Co4In3Sn3 (P2/c)

This crystal was derived from Ni2In3 (P-3m1) by making a 2 + 2 superlattice of In and Sn (11-20) planes, then replacing Ni by Co.

The geometry is from r2SCAN (500 eV cutoff) under symmetry constraints. Values from the hybrid HSE06 and PBEsol follow a separate relaxation.

Computing times, on virtual CPUs of a shared AMD EPYC server
Method | k-points | One run
r2SCAN | 6×4×4 | 2.6 min on 2 CPUs
PBEsol | 6×4×4 | 1.7 min on 2 CPUs
r2SCAN (second run) | 6×4×4 | 1.7 min on 2 CPUs
HISS | 6×4×4 | 2.5 min on 12 CPUs
HSE06 | 6×4×4 | 2 min on 12 CPUs
One run is the wall time to compute the 20-atom cell from scratch, at fixed geometry with those k-points, plus any analysis of its bands, orbitals and charges, which differs between methods.

The properties listed below are for a state with no moment on Co. HSE06 tends to make a metal's bands too wide and its moments too large, so a GGA is often nearer to measurement. The density of states is a broadened average over interpolated bands, and can be 20% or more from the value at the Fermi level itself.

Method | Formation energy (eV/atom) | Volume per atom (Å³) | Density of states within 0.4 eV of E_F (states/eV per atom)
r2SCAN | 0.095 | 17.31 | 0.65
HSE06 | 0.231 | 17.07 | 0.39
PBEsol | −0.056 | 17.08 | 0.68

It has no band gap in r2SCAN, and the states at the Fermi level are mainly Co d. It has none in HISS or HSE06 either.

At 0 K, the machine-learned potential PET-OMat-S finds no imaginary vibration in a supercell of 40 atoms. In r2SCAN it is unstable against its elements.

The crystal is monoclinic (P2/c). Its primitive cell in extended XYZ format, in Å:
20
Lattice="5.2634 -0.0027 0 -0.0041 7.543 0 0 0 8.7224" pbc="T T T"
Co 4.47 4.991 0.1
Co 4.514 5.047 4.288
Co 4.472 1.22 2.081
Co 4.516 1.276 6.615
Co 0.79 2.549 0.1
Co 0.746 2.493 4.288
Co 0.788 6.321 2.081
Co 0.743 6.264 6.615
Sn 0 0 8.687
Sn -0.002 3.772 2.216
Sn 1.84 5.041 8.68
Sn 1.842 1.27 2.223
Sn 3.419 2.499 8.68
Sn 3.417 6.271 2.223
In 0 0 4.383
In -0.002 3.772 6.52
In 1.845 5.017 4.407
In 1.847 1.245 6.496
In 3.414 2.524 4.407
In 3.412 6.295 6.496